Relaxed structures from a DFT study of Si on Al's site in AlF3 (R-3c)

They can include metastable forms and reference structures, such as a clean host or a free molecule. Learned potentials proposed many of the starting structures, and made any amorphous part.

A periodic cell (Al15F48Si, charge +1), relaxed in DD-RSH-CAM:
64
Lattice="-4.884 -8.4593 0 -9.768 0 0 -4.884 -2.8198 -8.323" pbc="T T T"
F -9.516 -9.947 -7.363
F -13.62 -3.701 -7.364
F -6.16 -3.274 -7.365
F -14.391 -9.874 -7.286
F -16.003 -7.976 -7.285
F -11.109 -8.001 -7.29
F -8.682 -7.554 -7.288
F -13.555 -7.53 -7.287
F -11.968 -5.622 -7.287
F -7.048 -5.623 -7.291
F -8.65 -3.743 -7.287
F -11.14 -3.297 -7.293
Al -14.649 -8.46 -6.243
Al -9.776 -8.433 -6.225
Al -7.341 -4.252 -6.226
Al -12.181 -4.233 -6.226
F -15.738 -9.396 -5.197
F -10.846 -9.404 -5.219
F -13.291 -8.934 -5.199
F -8.418 -8.949 -5.229
F -14.915 -7.045 -5.2
F -10.056 -7.041 -5.199
F -13.305 -5.15 -5.228
F -8.405 -5.188 -5.197
F -10.835 -4.686 -5.2
F -5.963 -4.693 -5.222
F -12.486 -2.819 -5.222
F -7.57 -2.818 -5.23
Al -14.649 -5.64 -4.162
Al -9.767 -5.639 -4.162
Al -12.208 -1.41 -4.163
Al -7.324 -1.41 -4.163
F -11.961 -8.461 -3.096
F -7.046 -8.459 -3.105
F -13.569 -6.588 -3.104
F -8.698 -6.592 -3.125
F -11.128 -6.091 -3.127
F -6.228 -6.129 -3.099
F -9.477 -4.237 -3.125
F -4.617 -4.234 -3.126
F -11.113 -2.329 -3.096
F -6.241 -2.346 -3.126
F -8.685 -1.875 -3.106
F -3.794 -1.882 -3.129
Al -12.192 -7.029 -2.098
Al -7.352 -7.046 -2.1
Al -9.756 -2.845 -2.099
Al -4.882 -2.82 -2.083
F -13.37 -8.009 -0.961
F -8.391 -7.983 -1.033
F -5.911 -7.579 -0.965
F -10.881 -7.536 -1.038
F -12.483 -5.657 -1.033
F -7.564 -5.658 -1.038
F -10.849 -3.724 -1.036
F -5.977 -3.749 -1.038
F -8.422 -3.278 -1.034
F -3.528 -3.302 -1.039
F -5.141 -1.406 -1.04
F -10.012 -1.333 -0.962
Si -14.65 -8.458 -0.002
Al -12.208 -4.23 -0.001
Al -7.324 -4.23 -0.001
Al -4.882 0 -0.001

A periodic cell (Al15F48Si, net moment 1 μB), relaxed in DD-RSH-CAM:
64
Lattice="-4.884 -8.4593 0 -9.768 0 0 -4.884 -2.8198 -8.323" pbc="T T T"
F -14.383 -9.872 -7.281
F -16.009 -7.986 -7.279
F -11.117 -8.016 -7.3
F -13.562 -7.52 -7.282
F -8.679 -7.474 -7.259
F -11.897 -5.665 -7.257
F -7.037 -5.622 -7.3
F -8.722 -3.781 -7.258
F -11.149 -3.285 -7.303
F -9.394 -9.838 -7.23
F -13.587 -3.865 -7.231
F -6.32 -3.219 -7.234
Al -14.65 -8.459 -6.244
Al -9.764 -8.433 -6.224
Al -12.186 -4.245 -6.223
Al -7.348 -4.241 -6.224
F -15.739 -9.394 -5.204
F -10.853 -9.415 -5.22
F -13.294 -8.937 -5.206
F -8.411 -8.884 -5.161
F -14.914 -7.048 -5.204
F -10.083 -7.036 -5.199
F -13.252 -5.188 -5.156
F -8.396 -5.214 -5.196
F -10.817 -4.664 -5.197
F -5.952 -4.693 -5.221
F -12.493 -2.81 -5.221
F -7.63 -2.843 -5.16
Al -14.649 -5.64 -4.163
Al -9.766 -5.64 -4.163
Al -12.208 -1.41 -4.163
Al -7.324 -1.41 -4.162
F -11.901 -8.435 -3.166
F -6.28 -6.092 -3.169
F -11.121 -2.396 -3.166
F -7.038 -8.469 -3.105
F -13.58 -6.586 -3.104
F -8.714 -6.615 -3.129
F -11.136 -6.065 -3.13
F -9.448 -4.243 -3.127
F -4.618 -4.231 -3.121
F -6.237 -2.343 -3.119
F -8.679 -1.864 -3.106
F -3.793 -1.885 -3.122
Al -12.183 -7.038 -2.102
Al -7.346 -7.034 -2.102
Al -9.769 -2.846 -2.102
Al -4.882 -2.82 -2.081
F -13.21 -8.059 -1.091
F -10.809 -7.497 -1.068
F -5.946 -7.413 -1.092
F -7.635 -5.614 -1.068
F -10.852 -3.807 -1.067
F -10.141 -1.443 -1.096
F -8.382 -7.994 -1.022
F -12.494 -5.657 -1.026
F -5.97 -3.759 -1.043
F -8.415 -3.264 -1.025
F -3.522 -3.294 -1.047
F -5.149 -1.407 -1.045
Al -12.208 -4.23 -0.001
Al -7.324 -4.229 -0.001
Si -9.766 0 -0.001
Al -4.882 0 -0.001

A periodic cell (Al15F48Si, charge -1), relaxed in DD-RSH-CAM:
64
Lattice="-4.884 -8.4593 0 -9.768 0 0 -4.884 -2.8198 -8.323" pbc="T T T"
Al -12.158 -7.07 -8.291
Al -7.33 -6.99 -8.288
Al -9.805 -2.854 -8.289
F -14.421 -9.893 -7.262
F -11.062 -8.108 -7.341
F -16.004 -7.934 -7.258
F -13.521 -7.544 -7.261
F -6.986 -5.514 -7.344
F -11.251 -3.282 -7.339
F -8.977 -9.513 -7.231
F -8.676 -7.211 -7.159
F -11.659 -5.8 -7.158
F -13.499 -4.395 -7.234
F -8.964 -3.928 -7.157
F -6.862 -2.969 -7.187
Al -14.648 -8.459 -6.242
Al -9.697 -8.394 -6.216
Al -12.178 -4.328 -6.216
Al -7.429 -4.194 -6.209
F -5.94 -4.653 -5.256
F -12.53 -2.818 -5.256
F -15.752 -9.383 -5.21
F -10.829 -9.446 -5.246
F -13.297 -8.955 -5.209
F -14.896 -7.042 -5.208
F -10.15 -7.037 -5.155
F -8.366 -5.282 -5.154
F -10.78 -4.612 -5.153
F -8.414 -8.797 -5.026
F -13.173 -5.232 -5.023
F -7.725 -2.906 -4.989
Al -12.189 -9.862 -4.166
Al -4.904 -5.623 -4.173
Al -12.209 -1.437 -4.172
Al -9.766 -5.644 -4.132
F -11.888 -8.388 -3.207
F -6.336 -6.092 -3.224
F -11.089 -2.445 -3.224
F -7.03 -8.518 -3.064
F -8.751 -6.658 -3.084
F -13.628 -6.567 -3.058
F -11.154 -6.016 -3.084
F -9.396 -4.256 -3.082
F -4.654 -4.228 -3.114
F -6.217 -2.311 -3.108
F -3.776 -1.918 -3.115
F -8.643 -1.829 -3.057
Al -7.346 -7.066 -2.087
Al -12.213 -7.019 -2.08
Al -9.741 -2.834 -2.088
Al -4.881 -2.819 -2.078
F -13.246 -8.098 -1.167
F -5.885 -7.4 -1.2
F -10.17 -1.398 -1.207
F -10.836 -7.507 -1.057
F -7.617 -5.631 -1.061
F -10.847 -3.781 -1.057
F -5.959 -3.775 -1.057
F -3.516 -3.277 -1.057
F -5.167 -1.407 -1.058
F -8.4 -8.015 -0.982
F -12.501 -5.63 -0.978
F -8.391 -3.273 -0.983
Si -14.657 -8.459 -0.029

A periodic cell (Al15F48Si, charge -1), relaxed in r2SCAN:
64
Lattice="-4.884 -8.4593 0 -9.768 0 0 -4.884 -2.8198 -8.323" pbc="T T T"
Al -12.153 -7.069 -8.297
Al -7.331 -6.987 -8.295
Al -9.807 -2.856 -8.299
Si -4.887 -2.82 -8.279
F -14.295 -9.895 -7.272
F -11.116 -8.187 -7.322
F -16.069 -8.04 -7.267
F -13.579 -7.433 -7.265
F -6.886 -5.522 -7.328
F -11.292 -3.193 -7.318
F -8.884 -9.521 -7.227
F -8.737 -7.144 -7.188
F -11.571 -5.776 -7.193
F -13.558 -4.473 -7.233
F -8.984 -4.012 -7.198
F -6.891 -2.889 -7.193
Al -14.649 -8.46 -6.251
Al -9.694 -8.394 -6.219
Al -12.183 -4.329 -6.222
Al -7.426 -4.192 -6.219
F -15.694 -9.504 -5.227
F -10.762 -9.541 -5.237
F -13.229 -8.845 -5.218
F -15.031 -7.04 -5.217
F -10.243 -7.037 -5.158
F -8.323 -5.359 -5.166
F -10.737 -4.53 -5.157
F -5.888 -4.546 -5.249
F -12.653 -2.828 -5.247
F -8.346 -8.691 -5.035
F -13.115 -5.347 -5.033
F -7.846 -2.898 -5.006
Al -12.192 -9.864 -4.166
Al -4.899 -5.627 -4.173
Al -12.211 -1.432 -4.173
Al -9.767 -5.642 -4.132
F -11.775 -8.401 -3.184
F -6.383 -5.989 -3.204
F -11.157 -2.533 -3.2
F -6.893 -8.509 -3.076
F -13.689 -6.692 -3.067
F -8.795 -6.741 -3.087
F -11.208 -5.932 -3.087
F -9.3 -4.251 -3.085
F -4.505 -4.229 -3.119
F -6.292 -2.445 -3.114
F -3.852 -1.79 -3.121
F -8.721 -1.715 -3.068
Al -7.339 -7.071 -2.083
Al -12.22 -7.023 -2.075
Al -9.741 -2.826 -2.082
Al -4.882 -2.819 -2.08
F -10.276 -1.408 -1.153
F -13.179 -8.185 -1.115
F -5.842 -7.309 -1.15
F -5.875 -3.903 -1.056
F -3.445 -3.141 -1.061
F -5.324 -1.412 -1.064
F -8.362 -8.132 -1.018
F -10.788 -7.393 -1.038
F -12.623 -5.605 -1.011
F -7.733 -5.647 -1.04
F -10.775 -3.877 -1.039
F -8.309 -3.184 -1.018
